Cubic Ag4InBi from first principles

This crystal was built from Ag4SnBi (F-43m) by replacing Sn by In.

The geometry is from r2SCAN (our DFT code, 500 eV cutoff) under symmetry constraints. Values from the hybrid HSE06 (our DFT code), PBEsol (our DFT code) and the machine-learned potential SevenNet-l3i5 follow a separate relaxation.

Computing times, on virtual CPUs of a shared AMD EPYC server
Method | k-points | One run
r2SCAN (our DFT code) | 8×8×8 | 41 s on 1 CPU
r2SCAN (VASP) | 8×8×8 | not given
PBEsol (our DFT code) | 8×8×8 | 32 s on 1 CPU
r2SCAN+SOC (our DFT code) | 8×8×8 | 86 s on 1 CPU
TM (VASP) | 8×8×8 | not given
HSE06 (our DFT code) | 8×8×8 | 59 s on 8 CPUs
SevenNet-l3i5 | n/a | under 1 s on 1 CPU
One run is the wall time to compute the 6-atom cell from scratch, at fixed geometry with those k-points, plus any analysis of its bands, orbitals and charges, which differs between methods.

data_Ag4InBi
_symmetry_space_group_name_H-M 'F-43m'
_symmetry_Int_Tables_number 216
_cell_length_a 7.947
_cell_length_b 7.947
_cell_length_c 7.947
_cell_angle_alpha 90
_cell_angle_beta 90
_cell_angle_gamma 90
loop_
_atom_site_label
_atom_site_fract_x
_atom_site_fract_y
_atom_site_fract_z
Ag1 0.1253 0.1253 0.6253
In1 0 0 0
Bi1 0.25 0.25 0.25

Property | Method and value
Formation energy (eV/atom) | r2SCAN gives 0.058, HSE06 gives 0.015, PBEsol gives 0.014, SevenNet-l3i5 gives 0.021
Volume per atom (Å³) | r2SCAN gives 20.91, HSE06 gives 21.19, PBEsol gives 20.12, SevenNet-l3i5 gives 21.43
Bulk modulus (GPa) | r2SCAN gives 75, HSE06 gives 69, PBEsol gives 87, SevenNet-l3i5 gives 62
Shear modulus (GPa) | r2SCAN gives 13, HSE06 gives 14, PBEsol gives 19, SevenNet-l3i5 gives 11
Debye temperature from elasticity (K) | r2SCAN gives 139, HSE06 gives 146, PBEsol gives 167, SevenNet-l3i5 gives 129
Highest TO phonon at Γ (cm⁻¹) | HSE06 gives 209, PBEsol gives 230, SevenNet-l3i5 gives 197

It has no band gap in r2SCAN. It has none in HSE06 either. With 11×11×11 k-points in place of 8×8×8, r2SCAN gives a shear modulus of 25 GPa and a Debye temperature from elasticity of 192 K.

At 0 K, PBEsol finds a vibration that is very soft or unstable. In r2SCAN it is unstable against its elements.